Crystal record: BaGd2FeSe5 (I4/mcm)

The starting structure is that of BaNd2FeS5 (I4/mcm), with Nd replaced by Gd, and S replaced by Se.

Method
VASP relaxed the atoms and the lattice in PBE+U, with PBE PAW potentials (Fe_pv, Se, Ba_sv_GW, Gd), a 520 eV cutoff, Gaussian smearing of 0.05 eV, U = 6 eV on Gd f and 4×4×4 k-points along the computed cell's own vectors. The spins are collinear and spin–orbit coupling is left out, so no moment has an orbital part. An atom's moment is the part within a sphere round it, so the atoms' moments needn't add up to the cell's. In a test, such moments on V to Ni lay typically 0.2 to 0.4 μB from measured ordered moments. In a test, a search of spin orders like the one below ended with antiparallel spins for three in four known antiferromagnets, and with parallel ones for seven in eight ferromagnets.

Computing times, on virtual CPUs of a shared Intel Xeon server
Method | k-points | Work | Runs | Total CPU time
PBE+U (VASP) | 4×4×4 | 1 cell of 18 atoms, relaxed | 4 | 20 h
A total includes any relaxation, mostly from another method's geometry, and further runs for band edges, spin states, other properties or references, whose cells and meshes can differ.

The PBE+U formation energy is against the pure elements, each relaxed by the same method. It includes the fitted corrections of Wang et al. (2021) that the Materials Project uses: −0.472 eV for each Se. In a test on known compounds, such values lay typically 0.05 eV per atom from measured enthalpies, and over 0.18 in one case of ten. It doesn't show whether the crystal is stable against other compounds.

Structure
The crystal is tetragonal, I4/mcm (No. 140), with a = 8.091 Å, c = 14.105 Å. These and the sites are of the conventional cell, and the computed one has 18 atoms.

Element | Site | Position | Spin moment in PBE+U (μB)
Fe | 4b | 0, 1/2, 1/4 | 3.12
Se | 16l | 0.3501, 0.1499, 0.1330 | 0.06
Se | 4c | 0, 0, 0 | 0.02
Ba | 4a | 0, 0, 1/4 | 0.00
Gd | 8h | 0.1586, 0.3414, 0 | 6.90

Results
Net spin moment of the 18-atom cell: PBE+U gives 36.00 μB
Formation energy: PBE+U gives −1.761 eV/atom
Volume: PBE+U gives 25.65 Å³ per atom

In PBE+U the state given has parallel spins, and no gap or one of under 0.1 eV. Its spins started with sizes of 5 μB on Fe and 7 μB on Gd. The crystal was first relaxed from a start with parallel spins, and two other patterns of signs were then tried at that geometry. The first state is the one given. The nearest other had antiparallel spins that don't cancel, with a net moment of 20.00 μB for this cell, and lay 9 meV per atom of Fe or Gd above it. So small a difference leaves the true order open. The relaxation kept the symmetry of the atoms and their starting spins. Any distortions of under 0.02 Å were then averaged out.